Relaxed structures: In2GaP3

In In2GaP3, one In atom in 8 (site 2 of 2) was replaced by Cd or Pb. All runs used one cell of 24 atoms, in which the atoms and the lattice relaxed.

In2GaP3 (P21), relaxed in r2SCAN:
{"group": "P2_1", "cell": {"a": 4.049, "b": 6.672, "c": 10.774, "beta": 100.82}, "sites": [["Ga", "2a", 0.4471, 0.4976, 0.8939], ["In", "2a", 0.1062, 0.5013, 0.2124], ["In", "2a", 0.2192, 0.0019, 0.4385], ["P", "2a", 0.104, 0.886, 0.2083], ["P", "2a", 0.2204, 0.3814, 0.4407], ["P", "2a", 0.4506, 0.8568, 0.9012]]}

In2GaP3 (P21), relaxed in PBEsol:
{"group": "P2_1", "cell": {"a": 4.033, "b": 6.642, "c": 10.724, "beta": 100.83}, "sites": [["Ga", "2a", 0.447, 0.4977, 0.8936], ["In", "2a", 0.1062, 0.5015, 0.2124], ["In", "2a", 0.2192, 0.0015, 0.4386], ["P", "2a", 0.104, 0.886, 0.2085], ["P", "2a", 0.2204, 0.3813, 0.4406], ["P", "2a", 0.4505, 0.857, 0.901]]}

Cd substituting for In (site 2 of 2) in In2GaP3 (P21), 1 in 8, relaxed in r2SCAN:
24
Lattice="3.9983 0.0011 6.6862 3.9987 0.0002 -6.6864 2.0009 10.6582 0.0007" pbc="T T T"
P 5.998 8.429 -5.917
In 3.999 4.674 -3.365
Ga 6.016 1.126 -3.315
In 5.991 8.377 -3.349
P 3.999 2.231 -2.592
P 6.011 5.985 -2.554
P 4.009 9.626 -2.371
P 7.99 9.611 -2.378
In 3.998 2.291 -0.024
In 7.997 2.259 -0.019
In 2.02 5.994 -0.039
In 5.979 5.994 -0.036
Ga 4.003 9.535 0.027
Ga 7.996 9.535 0.02
P 3.999 4.684 0.794
P 7.999 4.689 0.786
P 6.001 8.427 0.775
P 2.008 1.045 0.97
P 5.989 1.045 0.969
Cd 4 4.62 3.32
In 6.008 8.391 3.345
Ga 5.978 1.135 3.37
P 3.996 2.219 4.119
P 5.986 5.993 4.129

Cd substituting for In (site 2 of 2) in In2GaP3 (P21), 1 in 8, relaxed in PBEsol:
24
Lattice="3.9785 0.0014 6.6547 3.9789 0.0003 -6.6548 1.9916 10.6078 0.0008" pbc="T T T"
P 5.969 8.385 -5.888
Ga 5.987 1.125 -3.299
In 3.979 4.657 -3.346
In 5.961 8.334 -3.334
P 3.979 2.225 -2.581
P 5.993 5.951 -2.546
P 3.989 9.579 -2.36
P 7.95 9.565 -2.368
In 7.957 2.249 -0.02
In 3.979 2.282 -0.027
In 2.011 5.965 -0.039
In 5.949 5.965 -0.037
Ga 3.984 9.487 0.028
Ga 7.957 9.488 0.02
P 3.98 4.66 0.8
P 7.96 4.665 0.783
P 5.973 8.383 0.772
P 1.998 1.043 0.965
P 5.959 1.042 0.964
Cd 3.981 4.6 3.303
In 5.979 8.35 3.33
Ga 5.948 1.133 3.355
P 3.976 2.222 4.097
P 5.945 5.96 4.106

Pb substituting for In (site 2 of 2) in In2GaP3 (P21), 1 in 8, relaxed in r2SCAN:
24
Lattice="4.0746 0.0104 6.6738 4.065 0.0184 -6.6679 2.0723 10.7158 -0.0049" pbc="T T T"
P 6.14 8.515 -5.921
In 4.089 4.678 -3.421
In 6.127 8.469 -3.356
Ga 6.073 1.109 -3.318
P 4.064 2.252 -2.586
P 5.979 6.082 -2.527
P 4.135 9.701 -2.381
P 8.162 9.653 -2.386
In 4.067 2.293 -0.004
In 8.133 2.261 0.012
In 2.081 6.046 -0.014
In 6.098 6.05 0.007
Ga 4.112 9.596 0.012
Ga 8.174 9.601 0.012
P 8.165 4.74 0.712
P 4.083 4.725 0.774
P 6.144 8.507 0.758
P 2.043 1.058 0.957
P 6.093 1.069 0.958
In 6.181 8.521 3.324
Ga 6.118 1.142 3.356
Pb 4.1 4.711 3.45
P 4.046 2.071 4.133
P 6.274 6.114 4.131

Pb substituting for In (site 2 of 2) in In2GaP3 (P21), 1 in 8, relaxed in PBEsol:
24
Lattice="4.0676 0.0161 6.6396 4.0531 0.018 -6.6307 2.0746 10.6615 0.0007" pbc="T T T"
P 6.131 8.472 -5.882
In 4.086 4.641 -3.415
Ga 6.054 1.113 -3.306
In 6.122 8.434 -3.33
P 4.053 2.239 -2.567
P 5.958 6.046 -2.507
P 4.123 9.65 -2.367
P 8.155 9.608 -2.368
In 4.059 2.283 0.002
In 8.113 2.255 0.011
In 2.086 6.015 0.007
In 6.082 6.019 0.024
Ga 4.107 9.54 0.02
Ga 8.163 9.548 0.023
P 8.151 4.721 0.699
P 4.076 4.699 0.798
P 6.136 8.465 0.755
P 2.036 1.056 0.943
P 6.08 1.069 0.949
Ga 6.106 1.152 3.336
In 6.174 8.48 3.306
Pb 4.098 4.708 3.456
P 4.034 2.089 4.1
P 6.277 6.079 4.121
